Relaxed structures: Na2InBiI6

In Na2InBiI6, one Bi atom in 4 was replaced by Si, As or Hf. All runs used one cell of 40 atoms, in which the atoms and the lattice relaxed.

Na2InBiI6 (R3), relaxed in PBEsol (our DFT code):
{"group": "R3", "cell": {"a": 7.987, "c": 21.96}, "sites": [["Bi", "3a", 0, 0, 0.3242], ["I", "9b", 0.0195, 0.3338, 0.9137], ["I", "9b", 0.044, 0.69, 0.0775], ["In", "3a", 0, 0, 0.8145], ["Na", "3a", 0, 0, 0.5123], ["Na", "3a", 0, 0, 0.9997]]}

Na2InBiI6 (R3), relaxed in r2SCAN+D3(BJ) (our DFT code):
{"group": "R3", "cell": {"a": 7.966, "c": 22.168}, "sites": [["Bi", "3a", 0, 0, 0.6753], ["I", "9b", 0.0026, 0.3439, 0.418], ["I", "9b", 0.0142, 0.6364, 0.2558], ["In", "3a", 0, 0, 0.1858], ["Na", "3a", 0, 0, 0.0027], ["Na", "3a", 0, 0, 0.4903]]}

Si substituting for Bi in Na2InBiI6 (R3), 1 in 4, relaxed in r2SCAN (our DFT code):
{"group": "R3", "cell": {"a": 15.972, "c": 22.131}, "sites": [["Bi", "9b", 0.0009, 0.5032, 0.3255], ["I", "9b", 0.0039, 0.3436, 0.2477], ["I", "9b", 0.0049, 0.6838, 0.7456], ["I", "9b", 0.0098, 0.191, 0.7456], ["I", "9b", 0.0234, 0.864, 0.2448], ["I", "9b", 0.1541, 0.0198, 0.3983], ["I", "9b", 0.1623, 0.6686, 0.2489], ["I", "9b", 0.1677, 0.1654, 0.9168], ["I", "9b", 0.1754, 0.0227, 0.0781], ["In", "3a", 0, 0, 0.8151], ["In", "9b", 0.0006, 0.4982, 0.8172], ["Na", "3a", 0, 0, 0.5033], ["Na", "3a", 0, 0, 0.9987], ["Na", "9b", 0.0095, 0.4989, 0.0023], ["Na", "9b", 0.1668, 0.8217, 0.8486], ["Si", "3a", 0, 0, 0.3221]]}

Si substituting for Bi in Na2InBiI6 (R3), 1 in 4, relaxed in PBEsol (our DFT code):
{"group": "R3", "cell": {"a": 15.814, "c": 21.723}, "sites": [["Bi", "9b", 0.0009, 0.5032, 0.3258], ["I", "9b", 0.0051, 0.3263, 0.5801], ["I", "9b", 0.0056, 0.6829, 0.7468], ["I", "9b", 0.0104, 0.1911, 0.7474], ["I", "9b", 0.0274, 0.8687, 0.2427], ["I", "9b", 0.1556, 0.0247, 0.3967], ["I", "9b", 0.1613, 0.6707, 0.2484], ["I", "9b", 0.1672, 0.1619, 0.9147], ["I", "9b", 0.1754, 0.0219, 0.079], ["In", "3a", 0, 0, 0.8151], ["In", "9b", 0.1639, 0.3337, 0.1505], ["Na", "3a", 0, 0, 0.5034], ["Na", "3a", 0, 0, 0.9989], ["Na", "9b", 0.0107, 0.4994, 0.0039], ["Na", "9b", 0.1671, 0.8211, 0.8506], ["Si", "3a", 0, 0, 0.32]]}

Si substituting for Bi in Na2InBiI6 (R3), 1 in 4, relaxed in r2SCAN+D3(BJ) (our DFT code):
{"group": "R3", "cell": {"a": 15.768, "c": 21.963}, "sites": [["Bi", "9b", 0.0012, 0.5039, 0.326], ["I", "9b", 0.0002, 0.8323, 0.9172], ["I", "9b", 0.0019, 0.6825, 0.7466], ["I", "9b", 0.0024, 0.3426, 0.2474], ["I", "9b", 0.0077, 0.1901, 0.7466], ["I", "9b", 0.0216, 0.8624, 0.2447], ["I", "9b", 0.1554, 0.0184, 0.3987], ["I", "9b", 0.1649, 0.6692, 0.249], ["I", "9b", 0.1732, 0.0216, 0.0786], ["In", "3a", 0, 0, 0.816], ["In", "9b", 0.0002, 0.4974, 0.8173], ["Na", "3a", 0, 0, 0.5016], ["Na", "3a", 0, 0, 0.9973], ["Na", "9b", 0.009, 0.4985, 0.0013], ["Na", "9b", 0.1673, 0.822, 0.8473], ["Si", "3a", 0, 0, 0.3213]]}

Si substituting for Bi in Na2InBiI6 (R3), 1 in 4, relaxed in HSE06 (our DFT code):
{"group": "R3", "cell": {"a": 16.083, "c": 22.145}, "sites": [["Bi", "9b", 0.0011, 0.5035, 0.3254], ["I", "9b", 0.0046, 0.3449, 0.248], ["I", "9b", 0.0067, 0.6863, 0.7448], ["I", "9b", 0.0119, 0.1925, 0.7444], ["I", "9b", 0.0264, 0.8685, 0.245], ["I", "9b", 0.1522, 0.0227, 0.3963], ["I", "9b", 0.1605, 0.6683, 0.2488], ["I", "9b", 0.168, 0.1646, 0.9173], ["I", "9b", 0.1783, 0.0258, 0.0778], ["In", "3a", 0, 0, 0.815], ["In", "9b", 0.0004, 0.4978, 0.8169], ["Na", "3a", 0, 0, 0.5046], ["Na", "3a", 0, 0, 0.9998], ["Na", "9b", 0.0101, 0.4982, 0.0031], ["Na", "9b", 0.1668, 0.8208, 0.8509], ["Si", "3a", 0, 0, 0.3215]]}

As substituting for Bi in Na2InBiI6 (R3), 1 in 4, relaxed in r2SCAN (our DFT code):
{"group": "R3", "cell": {"a": 16.042, "c": 22.241}, "sites": [["As", "3a", 0, 0, 0.3251], ["Bi", "9b", 0.0001, 0.5015, 0.3253], ["I", "9b", 0.0042, 0.3418, 0.2488], ["I", "9b", 0.0064, 0.6876, 0.745], ["I", "9b", 0.0089, 0.192, 0.7449], ["I", "9b", 0.0116, 0.8536, 0.2491], ["I", "9b", 0.145, 0.0031, 0.401], ["I", "9b", 0.1605, 0.667, 0.2486], ["I", "9b", 0.168, 0.1631, 0.9156], ["I", "9b", 0.1746, 0.0249, 0.0776], ["In", "3a", 0, 0, 0.8137], ["In", "9b", 0.0035, 0.5014, 0.8157], ["Na", "3a", 0, 0, 0.5079], ["Na", "3a", 0, 0, 0.9972], ["Na", "9b", 0.0049, 0.5005, 0.9991], ["Na", "9b", 0.1672, 0.8276, 0.847]]}

As substituting for Bi in Na2InBiI6 (R3), 1 in 4, relaxed in PBEsol (our DFT code):
{"group": "R3", "cell": {"a": 15.881, "c": 21.832}, "sites": [["As", "3a", 0, 0, 0.3229], ["Bi", "9b", 0.0003, 0.5018, 0.3253], ["I", "9b", 0.0033, 0.3254, 0.5806], ["I", "9b", 0.007, 0.6865, 0.7463], ["I", "9b", 0.0097, 0.1912, 0.7463], ["I", "9b", 0.0154, 0.8575, 0.2473], ["I", "9b", 0.1473, 0.0071, 0.4006], ["I", "9b", 0.1591, 0.6688, 0.2478], ["I", "9b", 0.1673, 0.1599, 0.9138], ["I", "9b", 0.1748, 0.0235, 0.0785], ["In", "3a", 0, 0, 0.814], ["In", "9b", 0.0019, 0.4997, 0.8155], ["Na", "3a", 0, 0, 0.5079], ["Na", "3a", 0, 0, 0.9979], ["Na", "9b", 0.0056, 0.5004, 0.0009], ["Na", "9b", 0.1677, 0.8276, 0.8486]]}

As substituting for Bi in Na2InBiI6 (R3), 1 in 4, relaxed in r2SCAN+D3(BJ) (our DFT code):
{"group": "R3", "cell": {"a": 15.836, "c": 22.06}, "sites": [["As", "3a", 0, 0, 0.3245], ["Bi", "9b", 0.0002, 0.5019, 0.3257], ["I", "9b", 0.0023, 0.3402, 0.2488], ["I", "9b", 0.0037, 0.686, 0.7459], ["I", "9b", 0.0068, 0.1914, 0.7459], ["I", "9b", 0.01, 0.8526, 0.2492], ["I", "9b", 0.1466, 0.0019, 0.4019], ["I", "9b", 0.163, 0.6673, 0.2488], ["I", "9b", 0.1679, 0.6693, 0.5822], ["I", "9b", 0.172, 0.0236, 0.0781], ["In", "3a", 0, 0, 0.8138], ["In", "9b", 0.0021, 0.4997, 0.8155], ["Na", "3a", 0, 0, 0.5062], ["Na", "3a", 0, 0, 0.9957], ["Na", "9b", 0.0047, 0.5002, 0.9982], ["Na", "9b", 0.1674, 0.8274, 0.8455]]}

As substituting for Bi in Na2InBiI6 (R3), 1 in 4, relaxed in HSE06 (our DFT code):
{"group": "R3", "cell": {"a": 16.168, "c": 22.271}, "sites": [["As", "3a", 0, 0, 0.3261], ["Bi", "9b", 0.0003, 0.5011, 0.3251], ["I", "9b", 0.0007, 0.826, 0.5818], ["I", "9b", 0.0041, 0.3276, 0.5821], ["I", "9b", 0.0092, 0.6905, 0.744], ["I", "9b", 0.0109, 0.1936, 0.7438], ["I", "9b", 0.0133, 0.8544, 0.2488], ["I", "9b", 0.1424, 0.0045, 0.3992], ["I", "9b", 0.1685, 0.1614, 0.9159], ["I", "9b", 0.1773, 0.027, 0.077], ["In", "3a", 0, 0, 0.8133], ["In", "9b", 0.0056, 0.5038, 0.8165], ["Na", "3a", 0, 0, 0.5104], ["Na", "3a", 0, 0, 0.9983], ["Na", "9b", 0.005, 0.501, 0.9994], ["Na", "9b", 0.1669, 0.8271, 0.8494]]}

As substituting for Bi in Na2InBiI6 (R3), 1 in 4, relaxed in r2SCANh (VASP):
{"group": "R3", "cell": {"a": 15.998, "c": 22.137}, "sites": [["As", "3a", 0, 0, 0.325], ["Bi", "9b", 0.0004, 0.502, 0.3252], ["I", "9b", 0.0035, 0.3419, 0.2485], ["I", "9b", 0.0056, 0.6876, 0.7447], ["I", "9b", 0.0092, 0.1919, 0.7447], ["I", "9b", 0.0118, 0.8538, 0.2491], ["I", "9b", 0.145, 0.0041, 0.4006], ["I", "9b", 0.1609, 0.6673, 0.2485], ["I", "9b", 0.1675, 0.1629, 0.9161], ["I", "9b", 0.1753, 0.0258, 0.0779], ["In", "3a", 0, 0, 0.8141], ["In", "9b", 0.0039, 0.5018, 0.816], ["Na", "3a", 0, 0, 0.5077], ["Na", "3a", 0, 0, 0.9988], ["Na", "9b", 0.0052, 0.4987, 0.9992], ["Na", "9b", 0.1659, 0.827, 0.8468]]}

Hf substituting for Bi in Na2InBiI6 (R3), 1 in 4, spin-polarized, relaxed in r2SCAN (our DFT code):
{"group": "R3", "cell": {"a": 16.051, "c": 22.285}, "sites": [["Bi", "9b", 0.1658, 0.8321, 0.6581], ["Hf", "3a", 0, 0, 0.3248], ["I", "9b", 0.0022, 0.3291, 0.5823], ["I", "9b", 0.0032, 0.8519, 0.2525], ["I", "9b", 0.0066, 0.6873, 0.7439], ["I", "9b", 0.0071, 0.1479, 0.4043], ["I", "9b", 0.0095, 0.1907, 0.7439], ["I", "9b", 0.1594, 0.6667, 0.2477], ["I", "9b", 0.1676, 0.1629, 0.9154], ["I", "9b", 0.1751, 0.0248, 0.0778], ["In", "3a", 0, 0, 0.8141], ["In", "9b", 0.1648, 0.3334, 0.1474], ["Na", "3a", 0, 0, 0.5109], ["Na", "3a", 0, 0, 0.9977], ["Na", "9b", 0.0025, 0.4999, 0.9983], ["Na", "9b", 0.1668, 0.8301, 0.8449]]}

Hf substituting for Bi in Na2InBiI6 (R3), 1 in 4, spin-polarized, relaxed in PBEsol (our DFT code):
{"group": "R3", "cell": {"a": 15.869, "c": 21.961}, "sites": [["Bi", "9b", 0.1662, 0.832, 0.6582], ["Hf", "3a", 0, 0, 0.325], ["I", "9b", 0.0003, 0.8219, 0.5778], ["I", "9b", 0.0005, 0.3268, 0.5812], ["I", "9b", 0.0047, 0.1466, 0.4039], ["I", "9b", 0.0066, 0.6849, 0.7443], ["I", "9b", 0.0072, 0.8555, 0.2513], ["I", "9b", 0.0102, 0.1888, 0.7445], ["I", "9b", 0.1658, 0.1593, 0.9144], ["I", "9b", 0.1753, 0.0239, 0.0801], ["In", "3a", 0, 0, 0.8155], ["In", "9b", 0.0014, 0.4986, 0.8154], ["Na", "3a", 0, 0, 0.5119], ["Na", "3a", 0, 0, 0.9996], ["Na", "9b", 0.0002, 0.499, 0.9988], ["Na", "9b", 0.1656, 0.8304, 0.8452]]}

Hf substituting for Bi in Na2InBiI6 (R3), 1 in 4, spin-polarized, relaxed in r2SCAN+D3(BJ) (our DFT code):
{"group": "R3", "cell": {"a": 15.846, "c": 22.099}, "sites": [["Bi", "9b", 0.1657, 0.832, 0.6585], ["Hf", "3a", 0, 0, 0.3252], ["I", "9b", 0.0019, 0.8498, 0.2523], ["I", "9b", 0.002, 0.338, 0.2489], ["I", "9b", 0.0039, 0.6862, 0.7447], ["I", "9b", 0.0067, 0.1902, 0.7448], ["I", "9b", 0.008, 0.1501, 0.405], ["I", "9b", 0.1615, 0.6668, 0.2477], ["I", "9b", 0.1676, 0.1649, 0.9154], ["I", "9b", 0.1722, 0.0238, 0.0784], ["In", "3a", 0, 0, 0.814], ["In", "9b", 0.0006, 0.4984, 0.8145], ["Na", "3a", 0, 0, 0.5091], ["Na", "3a", 0, 0, 0.9961], ["Na", "9b", 0.0029, 0.5001, 0.9968], ["Na", "9b", 0.1665, 0.8294, 0.8437]]}

Hf substituting for Bi in Na2InBiI6 (R3), 1 in 4, spin-polarized, relaxed in HSE06 (our DFT code):
{"group": "R3", "cell": {"a": 16.18, "c": 22.332}, "sites": [["Bi", "9b", 0.1656, 0.8321, 0.6578], ["Hf", "3a", 0, 0, 0.3248], ["I", "9b", 0.0025, 0.3271, 0.5824], ["I", "9b", 0.0046, 0.854, 0.2525], ["I", "9b", 0.0077, 0.1462, 0.4045], ["I", "9b", 0.0097, 0.69, 0.743], ["I", "9b", 0.0119, 0.1922, 0.7427], ["I", "9b", 0.1578, 0.6667, 0.2482], ["I", "9b", 0.168, 0.1615, 0.9157], ["I", "9b", 0.1781, 0.0264, 0.0767], ["In", "3a", 0, 0, 0.814], ["In", "9b", 0.1652, 0.3343, 0.1468], ["Na", "3a", 0, 0, 0.5126], ["Na", "3a", 0, 0, 0.9988], ["Na", "9b", 0.0032, 0.5005, 0.9991], ["Na", "9b", 0.1675, 0.8314, 0.8465]]}

Hf substituting for Bi in Na2InBiI6 (R3), 1 in 4, spin-polarized, relaxed in r2SCANh (VASP):
{"group": "R3", "cell": {"a": 16.014, "c": 22.178}, "sites": [["Bi", "9b", 0.1657, 0.8323, 0.6582], ["Hf", "3a", 0, 0, 0.3244], ["I", "9b", 0.0002, 0.8266, 0.581], ["I", "9b", 0.0028, 0.3296, 0.5822], ["I", "9b", 0.004, 0.8522, 0.2522], ["I", "9b", 0.0064, 0.6876, 0.7437], ["I", "9b", 0.0073, 0.1479, 0.4039], ["I", "9b", 0.0096, 0.191, 0.744], ["I", "9b", 0.1675, 0.1626, 0.9158], ["I", "9b", 0.1756, 0.0255, 0.078], ["In", "3a", 0, 0, 0.8142], ["In", "9b", 0.1648, 0.3338, 0.1472], ["Na", "3a", 0, 0, 0.5098], ["Na", "3a", 0, 0, 0.9985], ["Na", "9b", 0.0019, 0.4992, 0.9981], ["Na", "9b", 0.1652, 0.8288, 0.8457]]}
